Relaxed structures: AlCu

In AlCu, one Cu atom in 15 (site 3 of 3) was replaced by Co, Zn or Ag. All runs used one cell of 30 atoms, in which the atoms and the lattice relaxed.

Co substituting for Cu (site 3 of 3) in AlCu (C2/m), 1 in 15, relaxed in PBEsol:
30
Lattice="-3.8819 0 5.586 5.9544 -6.0739 0.0293 5.9544 6.0739 0.0293" pbc="T T T"
Cu 5.917 -2.025 0.057
Al 3.513 2.031 0.833
Al 3.489 -2.025 0.88
Al 9.468 -0.006 0.862
Al 6.473 -4.046 1.381
Al 6.473 -0.003 1.381
Al 6.561 4.049 1.446
Cu 7.953 -2.025 1.594
Cu 1.988 0.026 1.56
Cu 7.942 1.999 1.589
Cu 5.51 -2.025 2.542
Cu -0.459 0.007 2.492
Cu 5.495 2.018 2.521
Al 4.015 4.049 2.822
Al 3.986 -4.01 2.855
Al 3.986 -0.04 2.855
Co 2.585 -2.025 3.103
Cu 8.469 -0.013 3.144
Cu 2.515 2.038 3.115
Cu 0.101 1.999 4.032
Cu 0.082 -2.025 4.054
Cu 6.056 0.025 4.061
Al 1.593 -3.996 4.224
Al 1.593 -0.053 4.224
Al 1.526 4.049 4.298
Al 4.411 -2.025 4.766
Al -1.444 0.012 4.761
Al 4.51 2.013 4.79
Cu 2.077 -6.066 5.611
Cu 2.077 2.017 5.611

Zn substituting for Cu (site 3 of 3) in AlCu (C2/m), 1 in 15, relaxed in PBEsol:
30
Lattice="-3.9439 0 5.624 6.007 -6.0964 -0.0002 6.007 6.0964 -0.0002" pbc="T T T"
Cu 0.004 -0.006 0.002
Cu 6.011 2.038 0.002
Al 3.585 -2.032 0.817
Al 9.565 -0.002 0.847
Al 3.558 2.034 0.847
Al 6.473 4.064 1.306
Al 6.551 -4.068 1.351
Al 6.551 0.004 1.351
Cu 8.015 -2.032 1.553
Cu 2.013 -0.019 1.557
Cu 8.02 2.051 1.557
Cu 5.562 -2.032 2.495
Cu -0.439 -0.005 2.51
Cu 5.568 2.037 2.51
Al 4.057 -4.085 2.789
Al 4.057 0.021 2.789
Al 4.029 4.064 2.817
Zn 2.458 -2.032 3.131
Cu 8.519 0.011 3.116
Cu 2.512 2.021 3.116
Cu 0.052 -2.032 4.066
Cu 6.053 -0.016 4.075
Cu 0.046 2.048 4.075
Al 1.546 4.064 4.249
Al 1.488 -4.105 4.322
Al 1.488 0.041 4.322
Al 4.572 -2.032 4.796
Al -1.497 0.001 4.782
Al 4.51 2.032 4.782
Cu 2.087 -2.032 5.608

Ag substituting for Cu (site 3 of 3) in AlCu (C2/m), 1 in 15, relaxed in PBEsol:
30
Lattice="-3.9334 0 5.6464 6.0021 -6.1199 0.0077 6.0021 6.1199 0.0077" pbc="T T T"
Cu 5.991 -2.04 0.067
Al 3.571 -2.04 0.795
Al 9.556 0.004 0.859
Al 3.554 2.036 0.851
Al 6.506 4.08 1.303
Al 6.526 -4.078 1.374
Al 6.526 -0.002 1.374
Cu 2.016 0.038 1.527
Cu 8.018 2.002 1.535
Cu 8.005 -2.04 1.593
Cu -0.407 -0.017 2.516
Cu 5.595 2.057 2.524
Cu 5.537 -2.04 2.55
Al 4.058 -4.148 2.807
Al 4.058 0.068 2.807
Al 4.034 4.08 2.814
Ag 2.531 -2.04 3.139
Cu 8.495 0.005 3.142
Cu 2.493 2.035 3.134
Cu 0.03 -2.04 4.084
Cu 6.059 -0.01 4.1
Cu 0.057 2.05 4.092
Al 1.554 4.08 4.283
Al 1.497 -4.108 4.366
Al 1.497 0.028 4.366
Al -1.495 -0.003 4.784
Al 4.507 2.043 4.791
Al 4.584 -2.04 4.867
Cu 2.07 2.043 5.652
Cu 2.07 6.117 5.652

Ag substituting for Cu (site 3 of 3) in AlCu (C2/m), 1 in 15, relaxed in r2SCAN:
30
Lattice="-3.9453 0 5.6651 6.0134 -6.131 0.0029 6.0134 6.131 0.0029" pbc="T T T"
Cu 6 -2.044 0.065
Al 3.57 -2.044 0.8
Al 9.566 0.003 0.858
Al 3.553 2.041 0.855
Al 6.508 4.087 1.305
Al 6.534 -4.085 1.38
Al 6.533 -0.002 1.38
Cu 2.022 0.036 1.52
Cu 8.036 2.007 1.523
Cu 8.025 -2.044 1.58
Cu 5.543 -2.044 2.549
Cu -0.414 -0.018 2.52
Cu 5.6 2.061 2.523
Al 4.065 -4.156 2.809
Al 4.065 0.069 2.809
Al 4.039 4.087 2.821
Cu 8.513 0.005 3.147
Cu 2.5 2.038 3.144
Ag 2.533 -2.044 3.151
Cu 0.023 -2.044 4.107
Cu 6.063 -0.011 4.116
Cu 0.049 2.054 4.113
Al 1.559 4.087 4.285
Al 1.499 -4.118 4.372
Al 1.499 0.031 4.372
Al -1.493 -0.002 4.793
Al 4.521 2.046 4.796
Al 4.6 -2.044 4.872
Cu 2.07 2.046 5.665
Cu 2.07 6.128 5.665
